Computed properties of K3In3Bi2 (P-6m2)

This crystal was modelled from K3Na3Bi2 (P-6m2; itself made from Na3Bi by substitution) by replacing Na by In.

The DFT code relaxed the cell in r2SCAN, with the DFT code's soft PAW datasets, plane waves to 500 eV, Gaussian smearing of 0.1 eV. A copy was also relaxed with PBEsol, the machine-learned potential PET-OMat-S and r2SCAN+D3(BJ).

Computing times, on virtual CPUs of a shared Intel Xeon (Granite Rapids) server
Method | k-points | One run
r2SCAN | 5×5×3 | 98 s on 1 CPU
PBEsol | 5×5×3 | 65 s on 1 CPU
r2SCAN+D3(BJ) | 5×5×3 | 41 s on 1 CPU
HSE06+D4 | 3×3×2 | 4.5 min on 1 CPU
PET-OMat-S | n/a | under 1 s on 1 CPU
One run is the wall time to compute the 8-atom cell from scratch, at fixed geometry with those k-points, plus any analysis of its bands, orbitals and charges, which differs between methods.

A machine-learned potential finds that this structure, once disturbed, distorts and gains at least 68 meV per atom. A review of the runs doubts the volume per atom from r2SCAN, PBEsol and r2SCAN+D3(BJ), as the k-mesh, or the interpolation on it, may be too coarse.

The crystal is hexagonal (P-6m2). Its primitive cell in JSON:
{"lattice_angstrom": [[5.7441, 0.0, 0.0], [-2.8721, 4.9745, 0.0], [0.0, 0.0, 10.7263]], "species": ["In", "In", "In", "K", "K", "K", "Bi", "Bi"], "fractional": [[0.3333, 0.6667, 0.6442], [0.0, 0.0, 0.0], [0.3333, 0.6667, 0.3558], [0.6667, 0.3333, 0.1749], [0.0, 0.0, 0.5], [0.6667, 0.3333, 0.8251], [0.6667, 0.3333, 0.5], [0.3333, 0.6667, 0.0]]}

At 0 K, PET-OMat-S finds it unstable against strain.

Property | r2SCAN | PBEsol | PET-OMat-S | r2SCAN+D3(BJ)
Formation energy (eV/atom) | −0.153 | −0.070 | −0.117 | −0.146
Volume per atom (Å³) | 38.31 | 36.52 | 39.47 | 36.90

It has no band gap in r2SCAN.